Computed properties of Ti4PdAg (Cmmm)

Ti4PdAg was derived from Zr4PdAg (Cmmm) by replacing Zr by Ti.

The geometry is from r2SCAN (500 eV cutoff) under symmetry constraints. Values from the hybrid HSE06, PBEsol and the hybrid HISS+SOC follow a separate relaxation.

Computing times, on virtual CPUs of a shared AMD EPYC server
Method | k-points | One run
r2SCAN | 9×9×8 | 63 s on 1 CPU
PBEsol | 9×9×8 | 43 s on 1 CPU
r2SCAN+SOC | 9×9×8 | 78 s on 2 CPUs
HSE06 | 7×7×7 | 64 s on 4 CPUs
HISS+SOC | 7×7×7 | 3 min on 16 CPUs
One run is the wall time to compute the 6-atom cell from scratch, at fixed geometry with those k-points, plus any analysis of its bands, orbitals and charges, which differs between methods.

HSE06 tends to make a metal's bands too wide and its moments too large, so a GGA is often nearer to measurement. HISS+SOC tends to make a metal's bands too wide and its moments too large, so a GGA is often nearer to measurement. HISS is a doubly range-separated hybrid on PBE, with exact exchange only at middle range. The density of states is a broadened average over interpolated bands, and can be 20% or more from the value at the Fermi level itself.

The crystal is orthorhombic, Cmmm (No. 65), with a = 4.152 Å, b = 11.497 Å, c = 4.153 Å. Its sites are Ti 4i (0, 0.3319, 0), 4j (0, 0.1688, 1/2); Pd 2a (0, 0, 0); Ag 2c (0, 1/2, 1/2).

Property | r2SCAN | HSE06 | PBEsol | HISS+SOC
Formation energy (eV/atom) | −0.244 | −0.269 | −0.256 | n/a
Volume per atom (Å³) | 16.52 | 16.50 | 16.10 | 16.41
Bulk modulus (GPa) | n/a | n/a | 140 | n/a
Density of states at E_F (states/eV per atom) | 0.52 | 0.41 | 0.58 | 0.38
Shear modulus (GPa) | n/a | n/a | 55 | n/a
Debye temperature from elasticity (K) | n/a | n/a | 370 | n/a
Highest phonon at Γ (cm⁻¹) | 308 | 323 | 305 | n/a

It has no band gap in r2SCAN, and the states at the Fermi level are mainly Ti d. It has none in HSE06 or HISS+SOC either. The force field EAM disagrees on the shear modulus, giving 33 GPa.

At 0 K, r2SCAN finds it unstable, with imaginary vibration at the zone centre (down to 28i cm⁻¹).